Mn3Sn2S2 (R-3m)

The starting structure is a calculated one from the Alexandria database (agm002181822).

The geometry is from PBEsol (VASP, 520 eV cutoff) under symmetry constraints. Single-point runs followed with the hybrid HSE06 (VASP). Values from the machine-learned potential SevenNet-l3i5 and SCAN (VASP) follow a separate relaxation.

Computing times, on virtual CPUs of a shared AMD EPYC server
Method | k-points | One run
PBEsol (VASP) | 9×9×9 | not given
SCAN (VASP) | 9×9×9 | not given
HSE06 (VASP) | 5×5×5 | not given
SevenNet-l3i5 | n/a | under 1 s on 1 CPU
PBEsol+DMFT (w2dynamics) | 10×10×10 | 8.2 min on 8 CPUs
One run is the wall time to compute the 7-atom cell from scratch, at fixed geometry with those k-points, plus any analysis of its bands, orbitals and charges, which differs between methods. DMFT's k-points and times are for primitive cells, which can have fewer atoms, and one run covers its bands and all the iterations of its loop.

The formation energy's elemental references include antiferromagnetic fcc Mn and the S8 molecule. Bulk Mn3Sn2S2 was computed with parallel spins. At its relaxed geometry under PBEsol, the lower of two antiparallel starts ends within 15 meV per magnetic atom, so the true order is left open.

The crystal is trigonal (R-3m). Its primitive cell in JSON:
{"lattice_angstrom": [[2.6651, 1.5387, 4.4966], [-2.6651, 1.5387, 4.4966], [0.0, -3.0774, 4.4966]], "species": ["S", "S", "Mn", "Mn", "Mn", "Sn", "Sn"], "fractional": [[0.2835, 0.2835, 0.2835], [0.7165, 0.7165, 0.7165], [0.0, 0.0, 0.5], [0.5, 0.0, 0.0], [0.0, 0.5, 0.0], [0.0, 0.0, 0.0], [0.5, 0.5, 0.5]]}

At 0 K, SevenNet-l3i5 finds it unstable, with imaginary vibration in a supercell of 56 atoms (down to 66i cm⁻¹).

Formation energy (eV/atom): PBEsol gives −0.423, SevenNet-l3i5 gives −0.373
Spin moment per atom (μB): PBEsol gives 0.71, HSE06 gives 1.33, SCAN gives 1.43
Volume per atom (Å³): PBEsol gives 15.80, SevenNet-l3i5 gives 16.86
Bulk modulus (GPa): SevenNet-l3i5 gives 99

It has no band gap in PBEsol. Dynamical mean-field theory (PBEsol+DMFT in w2dynamics; U = 6.8 eV and J = 0.76 eV on Mn d; a static U of 3 eV on S p) describes the paramagnet at 600 K. Such results depend on U and J, and some true Mott insulators stay metals. The paramagnet is a bad metal, in which d electrons of Mn scatter too strongly to form quasiparticles, so it has no mass enhancement. It has unscreened d moments of up to 2.0 μB.